Crystal record: Sn2W2Se5Te3 (P3m1)

Sn2W2Se5Te3 was built from Nb2W2Se5Te3 (P3m1; itself made from WSe2 by substitution) by replacing Nb by Sn.

How was it computed?
We optimised the atoms and lattice with plane-wave rev-vdW-DF2 in Quantum ESPRESSO, keeping the symmetry. We then ran r2SCAN (GPAW) on the result.

Computing times, on virtual CPUs of a shared server
Method | k-points | One run
rev-vdW-DF2 (Quantum ESPRESSO) | 11×11×1 | 4.9 min on 8 CPUs
r2SCAN (GPAW) | 11×11×1 | not given
One run is the wall time to compute the 12-atom cell from scratch, at fixed geometry with those k-points, plus any analysis of its bands, orbitals and charges, which differs between methods.

A machine-learned potential finds that this structure, once disturbed, distorts and gains at least 16 meV per atom. The density of states is a broadened average over interpolated bands, and can be 20% or more from the value at the Fermi level itself.

Where are the atoms?
The crystal is trigonal (P3m1). Its primitive cell in extended XYZ format, in Å:
12
Lattice="1.7849 3.0916 0 -3.5698 0 0 0 0 27.2694" pbc="T T T"
Se -1.785 1.031 12.28
Se 0 0 1.128
Se -1.785 1.031 25.513
Se -1.785 1.031 21.929
Se 0 0 15.387
Sn -1.785 1.031 2.857
Sn 0 0 23.721
Te 0 0 5.468
Te -1.785 1.031 8.878
Te 0 0 18.789
W 0 0 10.714
W -1.785 1.031 16.952

What does the calculation predict?
Property | rev-vdW-DF2 | r2SCAN
Formation energy (eV/atom) | −0.111 | n/a
Volume per atom (Å³) | 25.08 | n/a
Density of states within 0.4 eV of E_F (states/eV per atom) | 0.33 | 0.27

It has no band gap in rev-vdW-DF2, and the states at the Fermi level are mainly Se p and Te p.